Relaxed structures: Nd2Co2Al

Hydrostatic pressure was applied to Nd2Co2Al. The atoms and the lattice relaxed at each pressure.

Nd2Co2Al (Immm), spin-polarized, relaxed in PBEsol (VASP) (doubtful):
{"group": "Immm", "cell": {"a": 4.124, "b": 5.416, "c": 8.066}, "sites": [["Al", "2b", 0, 0.5, 0.5], ["Co", "4g", 0, 0.2553, 0], ["Nd", "4i", 0, 0, 0.3024]]}

Nd2Co2Al (Immm), at 5 GPa, spin-polarized, relaxed in PBEsol (VASP):
{"group": "Immm", "cell": {"a": 4.12, "b": 5.347, "c": 7.736}, "sites": [["Al", "2b", 0, 0.5, 0.5], ["Co", "4g", 0, 0.252, 0], ["Nd", "4i", 0, 0, 0.3039]]}

Nd2Co2Al (Immm), at 10 GPa, spin-polarized, relaxed in PBEsol (VASP):
{"group": "Immm", "cell": {"a": 4.112, "b": 5.293, "c": 7.476}, "sites": [["Al", "2b", 0, 0.5, 0.5], ["Co", "4g", 0, 0.2506, 0], ["Nd", "4i", 0, 0, 0.3056]]}

Nd2Co2Al (Immm), at 20 GPa, spin-polarized, relaxed in PBEsol (VASP):
{"group": "Immm", "cell": {"a": 4.087, "b": 5.189, "c": 7.131}, "sites": [["Al", "2b", 0, 0.5, 0.5], ["Co", "4g", 0, 0.2514, 0], ["Nd", "4i", 0, 0, 0.3071]]}
